Relaxed structures: MgZnO2

A uniaxial stress strained MgZnO2 along [010]. Positive strain is tensile. Indices refer to the conventional cell of the ordered crystal (Cm). On the cubic axes of the simpler crystal in which Mg and Zn aren't told apart, [010] is of the type <110>. The atoms and the rest of the lattice relaxed, so that the only stress is the imposed one.

MgZnO2 (Cm), +1.5% uniaxial strain along [010], relaxed in PBE (VASP):
{"group": "Cm", "cell": {"a": 10.805, "b": 3.323, "c": 11.195, "beta": 101.02}, "sites": [["Mg", "2a", 0.2477, 0.5, 0.1241], ["Mg", "2a", 0.2499, 0, 0.8742], ["Mg", "2a", 0.4982, 0.5, 0.4979], ["Mg", "2a", 0.4997, 0, 0.7485], ["O", "2a", 0.1861, 0, 0.5328], ["O", "2a", 0.1874, 0.5, 0.7842], ["O", "2a", 0.188, 0.5, 0.2811], ["O", "2a", 0.1902, 0, 0.0319], ["O", "2a", 0.4355, 0.5, 0.1556], ["O", "2a", 0.4372, 0, 0.9043], ["O", "2a", 0.4386, 0, 0.4082], ["O", "2a", 0.4406, 0.5, 0.6566], ["Zn", "2a", 0.0011, 0, 0.999], ["Zn", "2a", 0.2494, 0, 0.3757], ["Zn", "2a", 0.2515, 0.5, 0.6267], ["Zn", "2a", 0.4988, 0, 0.2492]]}

MgZnO2 (Cm), +3% uniaxial strain along [010], relaxed in PBE (VASP):
{"group": "Cm", "cell": {"a": 10.807, "b": 3.372, "c": 11.101, "beta": 101.9}, "sites": [["Mg", "2a", 0.2474, 0.5, 0.1236], ["Mg", "2a", 0.2497, 0, 0.8737], ["Mg", "2a", 0.498, 0.5, 0.4974], ["Mg", "2a", 0.4993, 0, 0.7481], ["O", "2a", 0.1865, 0, 0.5333], ["O", "2a", 0.1877, 0.5, 0.7846], ["O", "2a", 0.1883, 0.5, 0.2815], ["O", "2a", 0.1905, 0, 0.0323], ["O", "2a", 0.4358, 0.5, 0.1561], ["O", "2a", 0.4375, 0, 0.9048], ["O", "2a", 0.439, 0, 0.4087], ["O", "2a", 0.441, 0.5, 0.657], ["Zn", "2a", 0.0008, 0, 0.9986], ["Zn", "2a", 0.249, 0, 0.3753], ["Zn", "2a", 0.2512, 0.5, 0.6263], ["Zn", "2a", 0.4985, 0, 0.2487]]}

MgZnO2 (Cm), +4.5% uniaxial strain along [010], relaxed in PBE (VASP):
{"group": "Cm", "cell": {"a": 10.81, "b": 3.421, "c": 11.002, "beta": 102.86}, "sites": [["Mg", "2a", 0.2469, 0.5, 0.1231], ["Mg", "2a", 0.2494, 0, 0.8732], ["Mg", "2a", 0.4978, 0.5, 0.4968], ["Mg", "2a", 0.4988, 0, 0.7476], ["O", "2a", 0.187, 0, 0.5338], ["O", "2a", 0.188, 0.5, 0.785], ["O", "2a", 0.1886, 0.5, 0.2821], ["O", "2a", 0.1906, 0, 0.0327], ["O", "2a", 0.4361, 0.5, 0.1566], ["O", "2a", 0.4377, 0, 0.9052], ["O", "2a", 0.4393, 0, 0.4092], ["O", "2a", 0.4413, 0.5, 0.6575], ["Zn", "2a", 0.0003, 0, 0.9982], ["Zn", "2a", 0.2487, 0, 0.3749], ["Zn", "2a", 0.2511, 0.5, 0.626], ["Zn", "2a", 0.4983, 0, 0.2482]]}

MgZnO2 (Cm), +4.5% uniaxial strain along [010], other dimensions held, relaxed in PBE (VASP):
{"group": "Cm", "cell": {"a": 10.806, "b": 3.421, "c": 11.285, "beta": 100.22}, "sites": [["Mg", "2a", 0.2471, 0.5, 0.1232], ["Mg", "2a", 0.2491, 0, 0.8733], ["Mg", "2a", 0.4977, 0.5, 0.4969], ["Mg", "2a", 0.4992, 0, 0.7475], ["O", "2a", 0.187, 0, 0.5337], ["O", "2a", 0.1881, 0.5, 0.7849], ["O", "2a", 0.1886, 0.5, 0.2822], ["O", "2a", 0.1906, 0, 0.0328], ["O", "2a", 0.4364, 0.5, 0.1569], ["O", "2a", 0.4378, 0, 0.9054], ["O", "2a", 0.4393, 0, 0.4092], ["O", "2a", 0.4411, 0.5, 0.6575], ["Zn", "2a", 0.0003, 0, 0.9982], ["Zn", "2a", 0.2488, 0, 0.3745], ["Zn", "2a", 0.2508, 0.5, 0.6255], ["Zn", "2a", 0.4981, 0, 0.2484]]}
